Relaxed structures: In2BiF

Biaxial strain was applied to In2BiF in the (001) plane. Positive strain is tensile. Indices refer to the conventional cell of the ordered crystal (P4/nmm). The atoms and the rest of the lattice relaxed, so that the only stress is the imposed one.

In2BiF (P4/nmm), -0.8% biaxial strain in the (001) plane, relaxed in PBE+D3(BJ) (VASP) (doubtful):
{"group": "P4/nmm", "origin": 2, "cell": {"a": 4.04, "c": 12.344}, "sites": [["Bi", "2c", 0.25, 0.25, 0.3213], ["F", "2a", 0.25, 0.75, 0], ["In", "2c", 0.25, 0.25, 0.5758], ["In", "2c", 0.25, 0.25, 0.8851]]}

In2BiF (P4/nmm), -1.6% biaxial strain in the (001) plane, relaxed in PBE+D3(BJ) (VASP) (doubtful):
{"group": "P4/nmm", "origin": 2, "cell": {"a": 4.008, "c": 12.377}, "sites": [["Bi", "2c", 0.25, 0.25, 0.3202], ["F", "2a", 0.25, 0.75, 0], ["In", "2c", 0.25, 0.25, 0.5747], ["In", "2c", 0.25, 0.25, 0.8843]]}

In2BiF (P4/nmm), -2.4% biaxial strain in the (001) plane, relaxed in PBE+D3(BJ) (VASP) (doubtful):
{"group": "P4/nmm", "origin": 2, "cell": {"a": 3.975, "c": 12.406}, "sites": [["Bi", "2c", 0.25, 0.25, 0.3188], ["F", "2a", 0.25, 0.75, 0], ["In", "2c", 0.25, 0.25, 0.5736], ["In", "2c", 0.25, 0.25, 0.8835]]}

In2BiF (P4/nmm), -2.4% biaxial strain in the (001) plane, other dimensions held, relaxed in PBE+D3(BJ) (VASP) (doubtful):
{"group": "P4/nmm", "origin": 2, "cell": {"a": 3.975, "c": 12.305}, "sites": [["Bi", "2c", 0.25, 0.25, 0.3171], ["F", "2a", 0.25, 0.75, 0], ["In", "2c", 0.25, 0.25, 0.574], ["In", "2c", 0.25, 0.25, 0.8829]]}
